Relaxed structures: LiNbOsSn

The amount of Al in LiNbOsSn was varied, by putting it in place of one Sn atom in cells of 32 and 16 atoms. In each cell the atoms and the lattice relaxed.

LiNbOsSn (F-43m), relaxed in r2SCAN+SOC (our DFT code):
{"group": "F-43m", "cell": {"a": 6.331}, "sites": [["Li", "4a", 0, 0, 0], ["Nb", "4c", 0.25, 0.25, 0.25], ["Os", "4b", 0, 0, 0.5], ["Sn", "4d", 0.25, 0.25, 0.75]]}

LiNbOsSn (F-43m), relaxed in OFR2 (VASP):
{"group": "F-43m", "cell": {"a": 6.305}, "sites": [["Li", "4a", 0, 0, 0], ["Nb", "4c", 0.25, 0.25, 0.25], ["Os", "4b", 0, 0, 0.5], ["Sn", "4d", 0.25, 0.25, 0.75]]}

Al substituting for Sn in LiNbOsSn (F-43m), 12.5% Al, relaxed in r2SCAN (our DFT code):
{"group": "F-43m", "cell": {"a": 12.619}, "sites": [["Al", "4a", 0, 0, 0], ["Li", "16e", 0.1224, 0.1224, 0.1224], ["Li", "16e", 0.1242, 0.1242, 0.6242], ["Nb", "4c", 0.25, 0.25, 0.25], ["Nb", "4d", 0.25, 0.25, 0.75], ["Nb", "24f", 0, 0, 0.2479], ["Os", "16e", 0.1229, 0.1229, 0.8771], ["Os", "16e", 0.1254, 0.1254, 0.3746], ["Sn", "4b", 0, 0, 0.5], ["Sn", "24g", 0.0001, 0.25, 0.75]]}

Al substituting for Sn in LiNbOsSn (F-43m), 12.5% Al, relaxed in PBEsol (our DFT code):
{"group": "F-43m", "cell": {"a": 12.55}, "sites": [["Al", "4a", 0, 0, 0], ["Li", "16e", 0.1226, 0.1226, 0.1226], ["Li", "16e", 0.1242, 0.1242, 0.6242], ["Nb", "4c", 0.25, 0.25, 0.25], ["Nb", "4d", 0.25, 0.25, 0.75], ["Nb", "24f", 0, 0, 0.248], ["Os", "16e", 0.1229, 0.1229, 0.8771], ["Os", "16e", 0.1253, 0.1253, 0.3747], ["Sn", "4b", 0, 0, 0.5], ["Sn", "24g", 0.0002, 0.25, 0.75]]}

Al substituting for Sn in LiNbOsSn (F-43m), 12.5% Al, relaxed in r2SCAN+SOC (our DFT code):
{"group": "F-43m", "cell": {"a": 12.619}, "sites": [["Al", "4a", 0, 0, 0], ["Li", "16e", 0.1224, 0.1224, 0.1224], ["Li", "16e", 0.1242, 0.1242, 0.6242], ["Nb", "4c", 0.25, 0.25, 0.25], ["Nb", "4d", 0.25, 0.25, 0.75], ["Nb", "24f", 0, 0, 0.2479], ["Os", "16e", 0.1229, 0.1229, 0.8771], ["Os", "16e", 0.1254, 0.1254, 0.3746], ["Sn", "4b", 0, 0, 0.5], ["Sn", "24g", 0.0001, 0.25, 0.75]]}

Al substituting for Sn in LiNbOsSn (F-43m), 12.5% Al, relaxed in HSE06 (VASP):
{"group": "F-43m", "cell": {"a": 12.559}, "sites": [["Al", "4a", 0, 0, 0], ["Li", "16e", 0.1225, 0.1225, 0.1225], ["Li", "16e", 0.1242, 0.1242, 0.6242], ["Nb", "4c", 0.25, 0.25, 0.25], ["Nb", "4d", 0.25, 0.25, 0.75], ["Nb", "24f", 0, 0, 0.2479], ["Os", "16e", 0.123, 0.123, 0.877], ["Os", "16e", 0.1253, 0.1253, 0.3747], ["Sn", "4b", 0, 0, 0.5], ["Sn", "24g", 0.0001, 0.25, 0.75]]}

Al substituting for Sn in LiNbOsSn (F-43m), 25% Al, relaxed in r2SCAN (our DFT code):
{"group": "P-43m", "cell": {"a": 6.288}, "sites": [["Al", "1b", 0.5, 0.5, 0.5], ["Li", "4e", 0.2571, 0.2571, 0.2571], ["Nb", "1a", 0, 0, 0], ["Nb", "3c", 0, 0.5, 0.5], ["Os", "4e", 0.2539, 0.2539, 0.7461], ["Sn", "3d", 0, 0, 0.5]]}

Al substituting for Sn in LiNbOsSn (F-43m), 25% Al, relaxed in PBEsol (our DFT code):
{"group": "P-43m", "cell": {"a": 6.254}, "sites": [["Al", "1b", 0.5, 0.5, 0.5], ["Li", "4e", 0.2566, 0.2566, 0.2566], ["Nb", "1a", 0, 0, 0], ["Nb", "3c", 0, 0.5, 0.5], ["Os", "4e", 0.254, 0.254, 0.746], ["Sn", "3d", 0, 0, 0.5]]}

Al substituting for Sn in LiNbOsSn (F-43m), 25% Al, relaxed in r2SCAN+SOC (our DFT code):
{"group": "P-43m", "cell": {"a": 6.288}, "sites": [["Al", "1b", 0.5, 0.5, 0.5], ["Li", "4e", 0.257, 0.257, 0.257], ["Nb", "1a", 0, 0, 0], ["Nb", "3c", 0, 0.5, 0.5], ["Os", "4e", 0.2538, 0.2538, 0.7462], ["Sn", "3d", 0, 0, 0.5]]}

Al substituting for Sn in LiNbOsSn (F-43m), 25% Al, relaxed in OFR2 (VASP):
{"group": "P-43m", "cell": {"a": 6.265}, "sites": [["Al", "1b", 0.5, 0.5, 0.5], ["Li", "4e", 0.2571, 0.2571, 0.2571], ["Nb", "1a", 0, 0, 0], ["Nb", "3c", 0, 0.5, 0.5], ["Os", "4e", 0.254, 0.254, 0.746], ["Sn", "3d", 0, 0, 0.5]]}

Al substituting for Sn in LiNbOsSn (F-43m), 25% Al, relaxed in HSE06 (VASP):
{"group": "P-43m", "cell": {"a": 6.257}, "sites": [["Al", "1b", 0.5, 0.5, 0.5], ["Li", "4e", 0.2568, 0.2568, 0.2568], ["Nb", "1a", 0, 0, 0], ["Nb", "3c", 0, 0.5, 0.5], ["Os", "4e", 0.2537, 0.2537, 0.7463], ["Sn", "3d", 0, 0, 0.5]]}
